Relaxed structures: Hf2CrN3

Films of Hf2CrN3 with (10-10) faces were cut to different thicknesses. Each has the bulk's composition, and bare surfaces. Indices refer to the conventional cell of the ordered crystal (P-3m1). On the cubic axes of the simpler crystal in which Cr and Hf aren't told apart, (10-10) is of the type {211}. The in-plane lattice was held at the bulk's, and all atoms relaxed.

The (10-10) surface of Hf2CrN3 (P-3m1), 5.5 Å film, spin-polarized, relaxed in PBE (VASP):
12
Lattice="3.1656 0 0 0 7.3826 0 0 0 17.5736" pbc="T T F"
N 0 0.632 6.678
Hf 0 5.289 6.713
N 1.583 3.867 7.41
Cr 1.583 0.12 7.472
Hf 0 2.421 8.031
N 0 6.153 8.502
N 1.583 1.23 9.072
Hf 1.583 4.961 9.543
Cr 0 7.262 10.101
N 0 3.516 10.163
Hf 1.583 2.094 10.861
N 1.583 6.75 10.895

The (10-10) surface of Hf2CrN3 (P-3m1), 8.2 Å film, spin-polarized, relaxed in PBE (VASP):
18
Lattice="3.1656 0 0 0 7.3826 0 0 0 20.3178" pbc="T T F"
Hf 0 5.284 6.639
N 0 0.639 6.702
N 1.583 3.861 7.359
Cr 1.583 0.146 7.49
Hf 0 2.393 8.08
N 0 6.2 8.46
N 1.583 1.155 9.195
Hf 1.583 5.027 9.366
Cr 0 0 10.159
N 0 3.691 10.159
Hf 1.583 2.355 10.952
N 1.583 6.227 11.123
N 0 1.182 11.858
Hf 0 4.99 12.238
Cr 1.583 7.236 12.828
N 1.583 3.521 12.959
N 0 6.744 13.616
Hf 0 2.099 13.679

The (10-10) surface of Hf2CrN3 (P-3m1), 11.0 Å film, spin-polarized, relaxed in PBE (VASP):
24
Lattice="3.1656 0 0 0 7.3826 0 0 0 23.0619" pbc="T T F"
Hf 0 5.266 6.64
N 0 0.68 6.727
N 1.583 3.846 7.353
Cr 1.583 0.151 7.499
Hf 0 2.409 8.108
N 0 6.212 8.446
N 1.583 1.166 9.227
Hf 1.583 5.012 9.317
N 0 3.656 10.128
Cr 0 7.328 10.173
Hf 1.583 2.316 11.001
N 1.583 6.289 11.111
N 0 1.094 11.951
Hf 0 5.067 12.061
Cr 1.583 0.055 12.889
N 1.583 3.727 12.934
Hf 0 2.37 13.745
N 0 6.216 13.835
N 1.583 1.17 14.616
Hf 1.583 4.973 14.954
Cr 0 7.232 15.563
N 0 3.537 15.709
N 1.583 6.703 16.335
Hf 1.583 2.116 16.422
